CsKAl2Pb2 (P4mm)

CsKAl2Pb2 was modelled from CsKIn2Pb2 (P4mm) by replacing In by Al.

Method
We optimised the atoms and lattice with plane-wave r2SCAN in VASP, keeping the symmetry. We then ran the hybrid HSE06 (VASP) on the result. For comparison we relaxed it with PBEsol (VASP) and the machine-learned potential PET-MAD-S 1.6.

Computing times, on virtual CPUs of a shared AMD EPYC server
Method | k-points | One run
r2SCAN (VASP) | 8×8×4 | not given
r2SCAN (GPAW) | 8×8×4 | 6.9 min on 8 CPUs
PBEsol (VASP) | 8×8×4 | not given
TPSS (VASP) | 8×8×4 | not given
HSE06 (VASP) | 6×6×4 | not given
HSEsol (VASP) | 6×6×4 | not given
PET-MAD-S 1.6 | n/a | under 1 s on 1 CPU
One run is the wall time to compute the 6-atom cell from scratch, at fixed geometry with those k-points, plus any analysis of its bands, orbitals and charges, which differs between methods. HSE06 (VASP) takes its exact exchange from every second k-point along each axis. HSEsol (VASP) takes its exact exchange from every second k-point along each axis.

HSE06 tends to make a metal's bands too wide and its moments too large, so a GGA is often nearer to measurement. The density of states is a broadened average over interpolated bands, and can be 20% or more from the value at the Fermi level itself. A review of the runs doubts the density of states from HSE06 (VASP), HSEsol (VASP), r2SCAN (VASP), PBEsol (VASP) and TPSS (VASP), as the k-mesh, or the interpolation on it, may be too coarse.

Structure
The crystal is tetragonal (P4mm). Its primitive cell in POSCAR format:
CsKAl2Pb2
1.0
4.6981 0 0
0 4.6981 0
0 0 9.49
K Al Cs Pb
1 2 1 2
Direct
0.5 0.5 0.3467
0.5 0 0.6457
0 0.5 0.6457
0 0 0.0071
0 0 0.4598
0.5 0.5 0.8264

Properties
Method | Formation energy (eV/atom) | Volume per atom (Å³) | Bulk modulus (GPa) | Density of states at E_F (states/eV per atom)
r2SCAN | −0.160 | 34.91 | n/a | 0.16
HSE06 | n/a | n/a | n/a | 0.09
PBEsol | −0.083 | 33.69 | n/a | 0.16
PET-MAD-S 1.6 | −0.166 | 34.49 | 9 | n/a

It has no band gap in r2SCAN, and the states at the Fermi level are mainly Pb p and Al s. It has none in HSE06 or HSEsol either. OFR2 in the program VASP has no result, as it failed a test of convergence.

Stability
At 0 K, PET-MAD-S 1.6 finds no imaginary vibration in a supercell of 24 atoms.